Computed properties of SrRh2SiGe (P4/nmm)

SrRh2SiGe was built from SrRh2SiGe (I4mm) by rearranging the Si and Ge atoms into a pattern of space group Cm, then relaxing it anew from a structure of space group P4/nmm.

Method
The geometry is from r2SCAN (our DFT code, 500 eV cutoff) under symmetry constraints. Values from the hybrid HSE06 (our DFT code), PBEsol (our DFT code) and the machine-learned potential PET-MAD-S 1.6 follow a separate relaxation.

Computing times, on virtual CPUs of a shared AMD EPYC server
Method | k-points | One run
r2SCAN (our DFT code) | 7×7×3 | 44 s on 1 CPU
r2SCAN (GPAW) | 7×7×3 | not given
PBEsol (our DFT code) | 7×7×3 | 28 s on 1 CPU
SCAN (VASP) | 7×7×3 | not given
MS1 (VASP) | 7×7×3 | not given
HSE06 (our DFT code) | 7×7×3 | 57 s on 4 CPUs
HISS (our DFT code) | 7×7×3 | 61 s on 4 CPUs
PET-MAD-S 1.6 | n/a | under 1 s on 1 CPU
PBEsol+DMFT (w2dynamics) | 8×8×4 | not given
One run is the wall time to compute the 10-atom cell from scratch, at fixed geometry with those k-points, plus any analysis of its bands, orbitals and charges, which differs between methods. DMFT's k-points and times are for primitive cells, which can have fewer atoms, and one run covers its bands and all the iterations of its loop.

HSE06 tends to make a metal's bands too wide and its moments too large, so a GGA is often nearer to measurement. The density of states is a broadened average over interpolated bands, and can be 20% or more from the value at the Fermi level itself.

Structure
The crystal is tetragonal (P4/nmm). Its primitive cell in extended XYZ format, in Å:
10
Lattice="4.2454 0 0 0 4.2454 0 0 0 10.0277" pbc="T T T"
Si 2.123 0 8.841
Si 0 2.123 1.187
Ge 0 0 5.014
Ge 2.123 2.123 5.014
Sr 2.123 0 2.514
Sr 0 2.123 7.514
Rh 0 0 0
Rh 2.123 2.123 0
Rh 2.123 0 6.365
Rh 0 2.123 3.663

Properties
Property | r2SCAN | HSE06 | PBEsol | PET-MAD-S 1.6
Formation energy (eV/atom) | −0.828 | −0.905 | −0.806 | −0.840
Volume per atom (Å³) | 18.07 | 17.88 | 17.72 | 18.03
Bulk modulus (GPa) | n/a | 126 | 127 | 112
Density of states at E_F (states/eV per atom) | 0.51 | 0.41 | 0.54 | n/a
Shear modulus (GPa) | n/a | 44 | 47 | 44
Debye temperature from elasticity (K) | n/a | 313 | 324 | 312
Highest phonon at Γ (cm⁻¹) | n/a | 374 | 378 | 346

It has no band gap in r2SCAN. It has none in HSE06 or HISS either. With 9×9×4 k-points in place of 7×7×3, r2SCAN gives a density of states at E_F of 0.46 states/eV per atom. Dynamical mean-field theory (PBEsol+DMFT in w2dynamics; U = 4.5 eV and J = 0.67 eV on Rh d) describes the paramagnet at 600 K. Such results depend on U and J. The paramagnet is a Fermi liquid. It has a mass enhancement of 1.0 and no large unscreened d moment.

Stability
At 0 K, PBEsol finds no imaginary vibration at the zone centre. In r2SCAN another structure, of space group I4mm, lies 95 meV/atom lower.